Relaxed structures: YHf2N3

A uniaxial stress strained YHf2N3 along [0001]. Positive strain is tensile. Indices refer to the conventional cell of the ordered crystal (P-3m1). The atoms and the rest of the lattice relaxed, so that the only stress is the imposed one.

YHf2N3 (P-3m1), relaxed in mBEEF (VASP):
{"group": "P-3m1", "cell": {"a": 3.244, "c": 8.035}, "sites": [["Hf", "2d", "1/3", "2/3", 0.339], ["N", "1b", 0, 0, 0.5], ["N", "2d", "1/3", "2/3", 0.811], ["Y", "1a", 0, 0, 0]]}

YHf2N3 (P-3m1), relaxed in HSE06 (our DFT code):
{"group": "P-3m1", "cell": {"a": 3.255, "c": 8.077}, "sites": [["Hf", "2d", "1/3", "2/3", 0.338], ["N", "1b", 0, 0, 0.5], ["N", "2d", "1/3", "2/3", 0.8136], ["Y", "1a", 0, 0, 0]]}

YHf2N3 (P-3m1), -2% uniaxial strain along [0001], relaxed in r2SCAN (our DFT code):
{"group": "P-3m1", "cell": {"a": 3.279, "c": 7.924}, "sites": [["Hf", "2d", "1/3", "2/3", 0.3383], ["N", "1b", 0, 0, 0.5], ["N", "2d", "1/3", "2/3", 0.813], ["Y", "1a", 0, 0, 0]]}

YHf2N3 (P-3m1), -2% uniaxial strain along [0001], relaxed in PBEsol (our DFT code):
{"group": "P-3m1", "cell": {"a": 3.26, "c": 7.872}, "sites": [["Hf", "2d", "1/3", "2/3", 0.3383], ["N", "1b", 0, 0, 0.5], ["N", "2d", "1/3", "2/3", 0.8138], ["Y", "1a", 0, 0, 0]]}

YHf2N3 (P-3m1), -2% uniaxial strain along [0001], relaxed in r2SCAN+D3(BJ)-ATM (our DFT code):
{"group": "P-3m1", "cell": {"a": 3.272, "c": 7.908}, "sites": [["Hf", "2d", "1/3", "2/3", 0.3383], ["N", "1b", 0, 0, 0.5], ["N", "2d", "1/3", "2/3", 0.8132], ["Y", "1a", 0, 0, 0]]}

YHf2N3 (P-3m1), -2% uniaxial strain along [0001], relaxed in mBEEF (VASP):
{"group": "P-3m1", "cell": {"a": 3.26, "c": 7.875}, "sites": [["Hf", "2d", "1/3", "2/3", 0.3394], ["N", "1b", 0, 0, 0.5], ["N", "2d", "1/3", "2/3", 0.812], ["Y", "1a", 0, 0, 0]]}

YHf2N3 (P-3m1), -2% uniaxial strain along [0001], relaxed in HSE06 (our DFT code):
{"group": "P-3m1", "cell": {"a": 3.271, "c": 7.916}, "sites": [["Hf", "2d", "1/3", "2/3", 0.3379], ["N", "1b", 0, 0, 0.5], ["N", "2d", "1/3", "2/3", 0.8142], ["Y", "1a", 0, 0, 0]]}

YHf2N3 (P-3m1), -1% uniaxial strain along [0001], relaxed in r2SCAN (our DFT code):
{"group": "P-3m1", "cell": {"a": 3.271, "c": 8.004}, "sites": [["Hf", "2d", "1/3", "2/3", 0.3381], ["N", "1b", 0, 0, 0.5], ["N", "2d", "1/3", "2/3", 0.8126], ["Y", "1a", 0, 0, 0]]}

YHf2N3 (P-3m1), -1% uniaxial strain along [0001], relaxed in PBEsol (our DFT code):
{"group": "P-3m1", "cell": {"a": 3.251, "c": 7.953}, "sites": [["Hf", "2d", "1/3", "2/3", 0.3382], ["N", "1b", 0, 0, 0.5], ["N", "2d", "1/3", "2/3", 0.8135], ["Y", "1a", 0, 0, 0]]}

YHf2N3 (P-3m1), -1% uniaxial strain along [0001], relaxed in r2SCAN+D3(BJ)-ATM (our DFT code):
{"group": "P-3m1", "cell": {"a": 3.264, "c": 7.989}, "sites": [["Hf", "2d", "1/3", "2/3", 0.3382], ["N", "1b", 0, 0, 0.5], ["N", "2d", "1/3", "2/3", 0.8128], ["Y", "1a", 0, 0, 0]]}

YHf2N3 (P-3m1), -1% uniaxial strain along [0001], relaxed in mBEEF (VASP):
{"group": "P-3m1", "cell": {"a": 3.252, "c": 7.956}, "sites": [["Hf", "2d", "1/3", "2/3", 0.3392], ["N", "1b", 0, 0, 0.5], ["N", "2d", "1/3", "2/3", 0.8115], ["Y", "1a", 0, 0, 0]]}

YHf2N3 (P-3m1), -1% uniaxial strain along [0001], relaxed in HSE06 (our DFT code):
{"group": "P-3m1", "cell": {"a": 3.263, "c": 7.997}, "sites": [["Hf", "2d", "1/3", "2/3", 0.3379], ["N", "1b", 0, 0, 0.5], ["N", "2d", "1/3", "2/3", 0.8139], ["Y", "1a", 0, 0, 0]]}

YHf2N3 (P-3m1), +1% uniaxial strain along [0001], relaxed in r2SCAN (our DFT code):
{"group": "P-3m1", "cell": {"a": 3.255, "c": 8.166}, "sites": [["Hf", "2d", "1/3", "2/3", 0.3379], ["N", "1b", 0, 0, 0.5], ["N", "2d", "1/3", "2/3", 0.8117], ["Y", "1a", 0, 0, 0]]}

YHf2N3 (P-3m1), +1% uniaxial strain along [0001], relaxed in PBEsol (our DFT code):
{"group": "P-3m1", "cell": {"a": 3.235, "c": 8.113}, "sites": [["Hf", "2d", "1/3", "2/3", 0.338], ["N", "1b", 0, 0, 0.5], ["N", "2d", "1/3", "2/3", 0.8127], ["Y", "1a", 0, 0, 0]]}

YHf2N3 (P-3m1), +1% uniaxial strain along [0001], relaxed in r2SCAN+D3(BJ)-ATM (our DFT code):
{"group": "P-3m1", "cell": {"a": 3.249, "c": 8.15}, "sites": [["Hf", "2d", "1/3", "2/3", 0.3379], ["N", "1b", 0, 0, 0.5], ["N", "2d", "1/3", "2/3", 0.8119], ["Y", "1a", 0, 0, 0]]}

YHf2N3 (P-3m1), +1% uniaxial strain along [0001], relaxed in mBEEF (VASP):
{"group": "P-3m1", "cell": {"a": 3.236, "c": 8.116}, "sites": [["Hf", "2d", "1/3", "2/3", 0.3388], ["N", "1b", 0, 0, 0.5], ["N", "2d", "1/3", "2/3", 0.8105], ["Y", "1a", 0, 0, 0]]}

YHf2N3 (P-3m1), +1% uniaxial strain along [0001], relaxed in HSE06 (our DFT code):
{"group": "P-3m1", "cell": {"a": 3.248, "c": 8.158}, "sites": [["Hf", "2d", "1/3", "2/3", 0.338], ["N", "1b", 0, 0, 0.5], ["N", "2d", "1/3", "2/3", 0.8132], ["Y", "1a", 0, 0, 0]]}

YHf2N3 (P-3m1), +2% uniaxial strain along [0001], relaxed in r2SCAN (our DFT code):
{"group": "P-3m1", "cell": {"a": 3.248, "c": 8.247}, "sites": [["Hf", "2d", "1/3", "2/3", 0.3378], ["N", "1b", 0, 0, 0.5], ["N", "2d", "1/3", "2/3", 0.8112], ["Y", "1a", 0, 0, 0]]}

YHf2N3 (P-3m1), +2% uniaxial strain along [0001], relaxed in PBEsol (our DFT code):
{"group": "P-3m1", "cell": {"a": 3.227, "c": 8.194}, "sites": [["Hf", "2d", "1/3", "2/3", 0.3379], ["N", "1b", 0, 0, 0.5], ["N", "2d", "1/3", "2/3", 0.8123], ["Y", "1a", 0, 0, 0]]}

YHf2N3 (P-3m1), +2% uniaxial strain along [0001], relaxed in r2SCAN+D3(BJ)-ATM (our DFT code):
{"group": "P-3m1", "cell": {"a": 3.241, "c": 8.231}, "sites": [["Hf", "2d", "1/3", "2/3", 0.3378], ["N", "1b", 0, 0, 0.5], ["N", "2d", "1/3", "2/3", 0.8114], ["Y", "1a", 0, 0, 0]]}

YHf2N3 (P-3m1), +2% uniaxial strain along [0001], relaxed in mBEEF (VASP):
{"group": "P-3m1", "cell": {"a": 3.229, "c": 8.197}, "sites": [["Hf", "2d", "1/3", "2/3", 0.3386], ["N", "1b", 0, 0, 0.5], ["N", "2d", "1/3", "2/3", 0.8099], ["Y", "1a", 0, 0, 0]]}

YHf2N3 (P-3m1), +2% uniaxial strain along [0001], relaxed in HSE06 (our DFT code):
{"group": "P-3m1", "cell": {"a": 3.242, "c": 8.239}, "sites": [["Hf", "2d", "1/3", "2/3", 0.338], ["N", "1b", 0, 0, 0.5], ["N", "2d", "1/3", "2/3", 0.8128], ["Y", "1a", 0, 0, 0]]}

YHf2N3 (P-3m1), +2% uniaxial strain along [0001], other dimensions held, relaxed in r2SCAN (our DFT code):
{"group": "P-3m1", "cell": {"a": 3.263, "c": 8.247}, "sites": [["Hf", "2d", "1/3", "2/3", 0.3378], ["N", "1b", 0, 0, 0.5], ["N", "2d", "1/3", "2/3", 0.811], ["Y", "1a", 0, 0, 0]]}

YHf2N3 (P-3m1), +2% uniaxial strain along [0001], other dimensions held, relaxed in PBEsol (our DFT code):
{"group": "P-3m1", "cell": {"a": 3.243, "c": 8.194}, "sites": [["Hf", "2d", "1/3", "2/3", 0.338], ["N", "1b", 0, 0, 0.5], ["N", "2d", "1/3", "2/3", 0.8121], ["Y", "1a", 0, 0, 0]]}

YHf2N3 (P-3m1), +2% uniaxial strain along [0001], other dimensions held, relaxed in r2SCAN+D3(BJ)-ATM (our DFT code):
{"group": "P-3m1", "cell": {"a": 3.256, "c": 8.231}, "sites": [["Hf", "2d", "1/3", "2/3", 0.3378], ["N", "1b", 0, 0, 0.5], ["N", "2d", "1/3", "2/3", 0.8112], ["Y", "1a", 0, 0, 0]]}

YHf2N3 (P-3m1), +2% uniaxial strain along [0001], other dimensions held, relaxed in mBEEF (VASP):
{"group": "P-3m1", "cell": {"a": 3.244, "c": 8.197}, "sites": [["Hf", "2d", "1/3", "2/3", 0.3387], ["N", "1b", 0, 0, 0.5], ["N", "2d", "1/3", "2/3", 0.8097], ["Y", "1a", 0, 0, 0]]}

YHf2N3 (P-3m1), +2% uniaxial strain along [0001], other dimensions held, relaxed in HSE06 (our DFT code):
{"group": "P-3m1", "cell": {"a": 3.255, "c": 8.239}, "sites": [["Hf", "2d", "1/3", "2/3", 0.338], ["N", "1b", 0, 0, 0.5], ["N", "2d", "1/3", "2/3", 0.8126], ["Y", "1a", 0, 0, 0]]}
